Relaxed structures: Ni2ZnCu

Films of Ni2ZnCu with (110) faces were cut to different thicknesses. Each has the bulk's composition, and bare surfaces. The in-plane lattice was held at the bulk's, and all atoms relaxed.

Ni2ZnCu (Fm-3m), relaxed in LDA (CP2K):
{"group": "Fm-3m", "cell": {"a": 5.571}, "sites": [["Cu", "4b", 0, 0, 0.5], ["Ni", "8c", 0.25, 0.25, 0.25], ["Zn", "4a", 0, 0, 0]]}

The (110) surface of Ni2ZnCu (Fm-3m), 4.0 Å film, relaxed in LDA (CP2K):
8
Lattice="3.9394 0 0 0 5.5711 0 0 0 14.9899" pbc="T T F"
Cu 1.97 0 6.318
Zn 1.97 2.786 6.272
Ni 0 1.379 6.755
Ni 0 4.192 6.755
Ni 1.97 1.407 8.235
Ni 1.97 4.164 8.235
Zn 0 0 8.718
Cu 0 2.786 8.672

The (110) surface of Ni2ZnCu (Fm-3m), 6.0 Å film, relaxed in LDA (CP2K):
12
Lattice="3.9394 0 0 0 5.5711 0 0 0 16.9797" pbc="T T F"
Cu 1.97 0 6.495
Zn 1.97 2.786 6.466
Ni 0 1.383 6.598
Ni 0 4.188 6.598
Zn 0 0 8.49
Ni 1.97 1.392 8.49
Cu 0 2.786 8.49
Ni 1.97 4.179 8.49
Ni 0 1.383 10.382
Ni 0 4.188 10.382
Cu 1.97 0 10.485
Zn 1.97 2.786 10.513

The (110) surface of Ni2ZnCu (Fm-3m), 8.0 Å film, relaxed in LDA (CP2K):
16
Lattice="3.9394 0 0 0 5.5711 0 0 0 18.9696" pbc="T T F"
Zn 1.97 2.786 6.343
Cu 1.97 0 6.362
Ni 0 1.364 6.713
Ni 0 4.207 6.713
Ni 1.97 1.38 8.317
Ni 1.97 4.191 8.317
Cu 0 2.786 8.626
Zn 0 0 8.68
Cu 1.97 0 10.343
Zn 1.97 2.786 10.289
Ni 0 1.405 10.653
Ni 0 4.166 10.653
Ni 1.97 1.422 12.257
Ni 1.97 4.149 12.257
Zn 0 0 12.627
Cu 0 2.786 12.607
